Y3Ru2Zn (P4/mmm)

The starting structure is a calculated one from the Open Quantum Materials Database.

How was it computed?
The geometry is from r2SCAN (VASP, 450 eV cutoff) under symmetry constraints. Values from PBEsol (VASP) and the machine-learned potential PET-OMAD-S follow a separate relaxation.

Computing times, on virtual CPUs of a shared AMD EPYC server
Method | k-points | One run
r2SCAN (VASP) | 11×11×4 | not given
r2SCAN (GPAW) | 11×11×4 | 2.2 min on 6 CPUs
PBEsol (VASP) | 11×11×4 | not given
MS1 (VASP) | 11×11×4 | not given
SCAN (VASP) | 11×11×4 | not given
PET-OMAD-S | n/a | under 1 s on 1 CPU
PBEsol+DMFT (w2dynamics) | 12×12×4 | not given
One run is the wall time to compute the 6-atom cell from scratch, at fixed geometry with those k-points, plus any analysis of its bands, orbitals and charges, which differs between methods. DMFT's k-points and times are for primitive cells, which can have fewer atoms, and one run covers its bands and all the iterations of its loop.

The density of states is a broadened average over interpolated bands, and can be 20% or more from the value at the Fermi level itself. A review of the runs doubts the density of states, as the average over energy may be far from the value at the Fermi level itself, and can even change the other way.

Where are the atoms?
Tetragonal, P4/mmm (No. 123), with a = 3.427 Å, c = 10.560 Å
Zn 1d (1/2, 1/2, 1/2)
Y 1a (0, 0, 0), 2g (0, 0, 0.3165)
Ru 2h (1/2, 1/2, 0.1643)

What does the calculation predict?
Property | Method and value
Formation energy (eV/atom) | r2SCAN gives −0.398, PBEsol gives −0.325, PET-OMAD-S gives −0.344
Volume per atom (Å³) | r2SCAN gives 20.67, PBEsol gives 19.94, PET-OMAD-S gives 19.95
Bulk modulus (GPa) | PET-OMAD-S gives 89
Density of states within 0.4 eV of E_F (states/eV per atom) | r2SCAN gives 0.60, PBEsol gives 0.63

It has no band gap in r2SCAN. Dynamical mean-field theory (PBEsol+DMFT in w2dynamics; U = 4.7 eV and J = 0.62 eV on Ru d) describes the paramagnet at 600 K. Such results depend on U and J. The paramagnet is a Fermi liquid. It has a mass enhancement of 1.1 and no large unscreened d moment.

What is known of its stability?
At 0 K, PET-OMAD-S finds no imaginary vibration in a supercell of 24 atoms.